Relaxed structures: AlSb

Films of AlSb with (110) faces were cut to different thicknesses. Each has the bulk's composition, and bare surfaces. The in-plane lattice was held at the bulk's, and all atoms relaxed.

The (110) surface of AlSb (F-43m), 6.5 Å film, relaxed in LDA (Quantum ESPRESSO):
6
Lattice="6.1062 0 0 0 4.3177 0 0 0 17.3342" pbc="T T F"
Sb 4.619 0 6.25
Al 3.319 2.159 7.007
Al 5.756 0 8.667
Sb 1.267 2.159 8.667
Al 3.319 2.159 10.327
Sb 4.619 0 11.084

The (110) surface of AlSb (F-43m), 10.8 Å film, relaxed in LDA (Quantum ESPRESSO):
10
Lattice="6.1062 0 0 0 4.3177 0 0 0 21.6683" pbc="T T F"
Sb 4.666 0 6.267
Al 3.414 2.159 7.069
Al 5.934 0 8.599
Sb 1.365 2.159 8.688
Sb 4.479 0 10.834
Al 2.927 2.159 10.834
Sb 1.365 2.159 12.981
Al 5.934 0 13.069
Al 3.414 2.159 14.599
Sb 4.666 0 15.402

The (110) surface of AlSb (F-43m), 15.2 Å film, relaxed in LDA (Quantum ESPRESSO):
14
Lattice="6.1062 0 0 0 4.3177 0 0 0 26.0025" pbc="T T F"
Sb 4.695 0 6.269
Al 3.445 2.159 7.079
Al 5.975 0 8.594
Sb 1.403 2.159 8.711
Sb 4.507 0 10.819
Al 2.968 2.159 10.858
Al 6.01 0 13.001
Sb 1.432 2.159 13.001
Al 2.968 2.159 15.144
Sb 4.507 0 15.184
Sb 1.403 2.159 17.292
Al 5.975 0 17.409
Al 3.445 2.159 18.924
Sb 4.695 0 19.734

The (110) surface of AlSb (F-43m), 19.5 Å film, relaxed in LDA (Quantum ESPRESSO):
18
Lattice="6.1062 0 0 0 4.3177 0 0 0 30.3366" pbc="T T F"
Sb 4.711 0 6.276
Al 3.464 2.159 7.09
Al 5.994 0 8.599
Sb 1.423 2.159 8.724
Sb 4.524 0 10.822
Al 2.986 2.159 10.874
Al 6.035 0 12.997
Sb 1.455 2.159 13.023
Sb 4.518 0 15.168
Al 2.993 2.159 15.168
Al 6.035 0 17.339
Sb 1.455 2.159 17.314
Sb 4.524 0 19.514
Al 2.986 2.159 19.462
Sb 1.423 2.159 21.612
Al 5.994 0 21.738
Al 3.464 2.159 23.246
Sb 4.711 0 24.061
